Relaxed structures: Ti3Zn3N

In Ti3Zn3N, one Ti atom in 12 was replaced by Mn, Sn or Hf. All runs used one cell of 28 atoms, in which the atoms and the lattice relaxed.

Mn substituting for Ti in Ti3Zn3N (Fd-3m), 1 in 12, spin-polarized, relaxed in r2SCAN:
{"group": "Imm2", "cell": {"a": 8.032, "b": 8.034, "c": 11.41}, "sites": [["Mn", "2b", 0, 0.5, 0.4262], ["N", "4c", 0.2464, 0.5, 0.3749], ["N", "4d", 0, 0.25, 0.1234], ["Ti", "2a", 0, 0, 0.1794], ["Ti", "2a", 0, 0, 0.8211], ["Ti", "2b", 0, 0.5, 0.0672], ["Ti", "8e", 0.1796, 0.32, 0.2498], ["Ti", "8e", 0.183, 0.1814, 0.9998], ["Zn", "4c", 0.1676, 0.5, 0.6672], ["Zn", "4c", 0.168, 0, 0.5838], ["Zn", "4c", 0.2473, 0, 0.375], ["Zn", "4d", 0, 0.1709, 0.4182], ["Zn", "4d", 0, 0.2493, 0.6268], ["Zn", "4d", 0, 0.3337, 0.8345]]}

Mn substituting for Ti in Ti3Zn3N (Fd-3m), 1 in 12, spin-polarized, relaxed in PBEsol:
{"group": "Imm2", "cell": {"a": 7.912, "b": 7.991, "c": 11.338}, "sites": [["Mn", "2b", 0, 0.5, 0.5862], ["N", "4c", 0.2452, 0.5, 0.6239], ["N", "4d", 0, 0.2508, 0.8775], ["Ti", "2a", 0, 0, 0.1754], ["Ti", "2a", 0, 0, 0.8229], ["Ti", "2b", 0, 0.5, 0.9341], ["Ti", "8e", 0.1778, 0.3197, 0.7493], ["Ti", "8e", 0.1861, 0.1818, 0.0003], ["Zn", "4c", 0.1676, 0.5, 0.3341], ["Zn", "4c", 0.1695, 0, 0.4151], ["Zn", "4c", 0.2452, 0, 0.6258], ["Zn", "4d", 0, 0.1752, 0.5801], ["Zn", "4d", 0, 0.2478, 0.3709], ["Zn", "4d", 0, 0.3323, 0.1642]]}

Mn substituting for Ti in Ti3Zn3N (Fd-3m), 1 in 12, spin-polarized, relaxed in HSE06 (doubtful):
{"group": "Imm2", "cell": {"a": 8.048, "b": 8.132, "c": 11.433}, "sites": [["Mn", "2b", 0, 0.5, 0.9382], ["N", "4c", 0.2494, 0, 0.1236], ["N", "4d", 0, 0.2458, 0.8729], ["Ti", "2a", 0, 0, 0.1777], ["Ti", "2a", 0, 0, 0.8184], ["Ti", "2b", 0, 0.5, 0.5702], ["Ti", "8e", 0.1774, 0.3227, 0.7505], ["Ti", "8e", 0.1791, 0.1785, 0.9986], ["Zn", "4c", 0.1653, 0.5, 0.3345], ["Zn", "4c", 0.1693, 0, 0.4165], ["Zn", "4c", 0.2489, 0, 0.6265], ["Zn", "4d", 0, 0.1693, 0.5833], ["Zn", "4d", 0, 0.2482, 0.3754], ["Zn", "4d", 0, 0.3301, 0.1669]]}

Mn substituting for Ti in Ti3Zn3N (Fd-3m), 1 in 12, spin-polarized, relaxed in HSE12s (doubtful):
{"group": "Imm2", "cell": {"a": 8.059, "b": 8.158, "c": 11.457}, "sites": [["Mn", "2b", 0, 0.5, 0.9412], ["N", "4c", 0.2495, 0, 0.1239], ["N", "4d", 0, 0.2417, 0.8724], ["Ti", "2a", 0, 0, 0.1775], ["Ti", "2a", 0, 0, 0.8169], ["Ti", "2b", 0, 0.5, 0.5712], ["Ti", "8e", 0.1769, 0.3239, 0.7509], ["Ti", "8e", 0.1784, 0.1764, 0.9979], ["Zn", "4c", 0.1645, 0.5, 0.3338], ["Zn", "4c", 0.168, 0, 0.4165], ["Zn", "4c", 0.2484, 0, 0.6267], ["Zn", "4d", 0, 0.169, 0.583], ["Zn", "4d", 0, 0.2486, 0.3755], ["Zn", "4d", 0, 0.3297, 0.1672]]}

Sn substituting for Ti in Ti3Zn3N (Fd-3m), 1 in 12, relaxed in r2SCAN:
{"group": "Imm2", "cell": {"a": 7.976, "b": 8.285, "c": 11.447}, "sites": [["N", "4c", 0.2486, 0.5, 0.6238], ["N", "4d", 0, 0.2292, 0.869], ["Sn", "2b", 0, 0.5, 0.943], ["Ti", "2a", 0, 0, 0.1804], ["Ti", "2a", 0, 0, 0.8156], ["Ti", "2b", 0, 0.5, 0.568], ["Ti", "8e", 0.1792, 0.3192, 0.7482], ["Ti", "8e", 0.1801, 0.1738, 0.9986], ["Zn", "4c", 0.1624, 0.5, 0.3339], ["Zn", "4c", 0.165, 0, 0.4157], ["Zn", "4c", 0.2417, 0, 0.6331], ["Zn", "4d", 0, 0.1709, 0.5814], ["Zn", "4d", 0, 0.2486, 0.3763], ["Zn", "4d", 0, 0.3234, 0.1695]]}

Sn substituting for Ti in Ti3Zn3N (Fd-3m), 1 in 12, relaxed in PBEsol:
{"group": "Imm2", "cell": {"a": 7.922, "b": 8.237, "c": 11.373}, "sites": [["N", "4c", 0.2486, 0.5, 0.624], ["N", "4d", 0, 0.2298, 0.8686], ["Sn", "2b", 0, 0.5, 0.9431], ["Ti", "2a", 0, 0, 0.1805], ["Ti", "2a", 0, 0, 0.8149], ["Ti", "2b", 0, 0.5, 0.5674], ["Ti", "8e", 0.1797, 0.3189, 0.7483], ["Ti", "8e", 0.1803, 0.1742, 0.9987], ["Zn", "4c", 0.1633, 0.5, 0.3344], ["Zn", "4c", 0.1653, 0, 0.4155], ["Zn", "4c", 0.242, 0, 0.6329], ["Zn", "4d", 0, 0.172, 0.582], ["Zn", "4d", 0, 0.2488, 0.3764], ["Zn", "4d", 0, 0.3227, 0.1692]]}

Sn substituting for Ti in Ti3Zn3N (Fd-3m), 1 in 12, relaxed in HSE06:
{"group": "Imm2", "cell": {"a": 7.995, "b": 8.323, "c": 11.481}, "sites": [["N", "4c", 0.2491, 0.5, 0.6231], ["N", "4d", 0, 0.2274, 0.8689], ["Sn", "2b", 0, 0.5, 0.9436], ["Ti", "2a", 0, 0, 0.1778], ["Ti", "2a", 0, 0, 0.8167], ["Ti", "2b", 0, 0.5, 0.5706], ["Ti", "8e", 0.176, 0.3229, 0.7486], ["Ti", "8e", 0.1777, 0.1706, 0.998], ["Zn", "4c", 0.1624, 0.5, 0.3347], ["Zn", "4c", 0.1655, 0, 0.4147], ["Zn", "4c", 0.2408, 0, 0.6337], ["Zn", "4d", 0, 0.1735, 0.5819], ["Zn", "4d", 0, 0.2487, 0.3765], ["Zn", "4d", 0, 0.3211, 0.1688]]}

Hf substituting for Ti in Ti3Zn3N (Fd-3m), 1 in 12, relaxed in r2SCAN:
{"group": "Imm2", "cell": {"a": 8.079, "b": 8.13, "c": 11.43}, "sites": [["Hf", "2b", 0, 0.5, 0.9363], ["N", "4c", 0.2498, 0, 0.1259], ["N", "4d", 0, 0.2446, 0.8736], ["Ti", "2a", 0, 0, 0.1816], ["Ti", "2a", 0, 0, 0.8176], ["Ti", "2b", 0, 0.5, 0.5708], ["Ti", "8e", 0.1804, 0.1764, 0.0001], ["Ti", "8e", 0.1813, 0.3186, 0.7488], ["Zn", "4c", 0.1635, 0, 0.4146], ["Zn", "4c", 0.1677, 0.5, 0.3339], ["Zn", "4c", 0.2484, 0, 0.6259], ["Zn", "4d", 0, 0.1687, 0.5833], ["Zn", "4d", 0, 0.252, 0.3753], ["Zn", "4d", 0, 0.3304, 0.1667]]}

Hf substituting for Ti in Ti3Zn3N (Fd-3m), 1 in 12, relaxed in PBEsol:
{"group": "Imm2", "cell": {"a": 8.027, "b": 8.084, "c": 11.351}, "sites": [["Hf", "2b", 0, 0.5, 0.9361], ["N", "4c", 0.2498, 0, 0.126], ["N", "4d", 0, 0.2443, 0.8735], ["Ti", "2a", 0, 0, 0.1817], ["Ti", "2a", 0, 0, 0.8171], ["Ti", "2b", 0, 0.5, 0.5708], ["Ti", "8e", 0.1805, 0.1766, 0.0001], ["Ti", "8e", 0.1817, 0.3183, 0.7489], ["Zn", "4c", 0.1637, 0, 0.4141], ["Zn", "4c", 0.1685, 0.5, 0.3342], ["Zn", "4c", 0.2486, 0, 0.6257], ["Zn", "4d", 0, 0.1695, 0.5838], ["Zn", "4d", 0, 0.2522, 0.3754], ["Zn", "4d", 0, 0.3296, 0.1663]]}

Hf substituting for Ti in Ti3Zn3N (Fd-3m), 1 in 12, relaxed in HSE06:
{"group": "Imm2", "cell": {"a": 8.102, "b": 8.161, "c": 11.473}, "sites": [["Hf", "2b", 0, 0.5, 0.9352], ["N", "4c", 0.2498, 0, 0.1258], ["N", "4d", 0, 0.244, 0.8735], ["Ti", "2a", 0, 0, 0.1792], ["Ti", "2a", 0, 0, 0.8196], ["Ti", "2b", 0, 0.5, 0.5728], ["Ti", "8e", 0.1773, 0.1733, 0.0002], ["Ti", "8e", 0.178, 0.3219, 0.7486], ["Zn", "4c", 0.1648, 0, 0.4133], ["Zn", "4c", 0.1697, 0.5, 0.3349], ["Zn", "4c", 0.248, 0, 0.6262], ["Zn", "4d", 0, 0.171, 0.5841], ["Zn", "4d", 0, 0.2525, 0.3755], ["Zn", "4d", 0, 0.3282, 0.1659]]}
